Relaxed structures: Mo3ReS8

In Mo3ReS8, every Mo atom was replaced by Ti, V, Hf or W. Each began in the structure of Mo3ReS8, and the atoms and the lattice relaxed within its symmetry.

W3ReS8 (Pmm2), relaxed in PBE+D3(BJ):
{"group": "Pmm2", "cell": {"a": 3.144, "b": 12.11, "c": 5.458}, "sites": [["Re", "1a", 0, 0, 0.6493], ["S", "2g", 0, 0.1342, 0.3325], ["S", "2g", 0, 0.3696, 0.6667], ["S", "2h", 0.5, 0.1254, 0.8347], ["S", "2h", 0.5, 0.3697, 0.1663], ["W", "1b", 0, 0.5, 0.3335], ["W", "1c", 0.5, 0, 0.1838], ["W", "1d", 0.5, 0.5, 0.8331]]}

Ti3ReS8 (Pmm2), held on the lattice of Mo3ReS8, relaxed in PBE+D3(BJ):
{"group": "Pmm2", "cell": {"a": 3.135, "b": 12.061, "c": 5.456}, "sites": [["Re", "1a", 0, 0, 0.6621], ["S", "2g", 0, 0.1297, 0.3346], ["S", "2g", 0, 0.3716, 0.6669], ["S", "2h", 0.5, 0.1266, 0.8283], ["S", "2h", 0.5, 0.3716, 0.1668], ["Ti", "1b", 0, 0.5, 0.3347], ["Ti", "1c", 0.5, 0, 0.1752], ["Ti", "1d", 0.5, 0.5, 0.8348]]}
